Relaxed structures: Pb2O3

In Pb2O3, every O atom was replaced by S or Se. Each began in the structure of Pb2O3, and the atoms and the lattice relaxed within its symmetry.

Pb2O3 (R-3), relaxed in r2SCAN+rVV10 (VASP):
{"group": "R-3", "cell": {"a": 5.748, "c": 17.603}, "sites": [["O", "18f", 0.0106, 0.3692, 0.9321], ["Pb", "6c", 0, 0, 0.1268], ["Pb", "6c", 0, 0, 0.3396]]}

Pb2O3 (R-3), relaxed in rev-vdW-DF2 (VASP):
{"group": "R-3", "cell": {"a": 5.857, "c": 16.983}, "sites": [["O", "18f", 0.0173, 0.3818, 0.9279], ["Pb", "6c", 0, 0, 0.1308], ["Pb", "6c", 0, 0, 0.3435]]}

Pb2O3 (R-3), relaxed in vdW-DF-C09 (SIESTA) (doubtful: it relaxed to a cell whose proportions differ from the given one's by over 8%):
{"group": "R-3", "cell": {"a": 5.944, "c": 16.277}, "sites": [["O", "18f", 0.0261, 0.4012, 0.9225], ["Pb", "6c", 0, 0, 0.1331], ["Pb", "6c", 0, 0, 0.3487]]}

Pb2S3 (R-3), relaxed in r2SCAN+rVV10 (VASP):
{"group": "R-3", "cell": {"a": 6.903, "c": 19.512}, "sites": [["Pb", "6c", 0, 0, 0.1395], ["Pb", "6c", 0, 0, 0.3397], ["S", "18f", 0.0114, 0.3797, 0.92]]}

Pb2S3 (R-3), relaxed in rev-vdW-DF2 (VASP):
{"group": "R-3", "cell": {"a": 6.974, "c": 19.437}, "sites": [["Pb", "6c", 0, 0, 0.1394], ["Pb", "6c", 0, 0, 0.341], ["S", "18f", 0.0143, 0.632, 0.9184]]}

Pb2S3 (R-3), relaxed in vdW-DF-C09 (SIESTA):
{"group": "R-3", "cell": {"a": 6.994, "c": 19.009}, "sites": [["Pb", "6c", 0, 0, 0.1342], ["Pb", "6c", 0, 0, 0.3364], ["S", "18f", 0.0077, 0.6164, 0.9115]]}

Pb2Se3 (R-3c), relaxed in r2SCAN+rVV10 (VASP):
{"group": "R-3c", "cell": {"a": 7.306, "c": 19.758}, "sites": [["Pb", "12c", 0, 0, 0.1512], ["Se", "18e", 0, 0.3075, 0.25]]}

Pb2Se3 (R-3c), relaxed in rev-vdW-DF2 (VASP):
{"group": "R-3c", "cell": {"a": 7.402, "c": 19.739}, "sites": [["Pb", "12c", 0, 0, 0.1487], ["Se", "18e", 0, 0.3013, 0.75]]}

Pb2Se3 (R-3c), relaxed in vdW-DF-C09 (SIESTA):
{"group": "R-3c", "cell": {"a": 7.459, "c": 19.414}, "sites": [["Pb", "12c", 0, 0, 0.1422], ["Se", "18e", 0, 0.2889, 0.25]]}
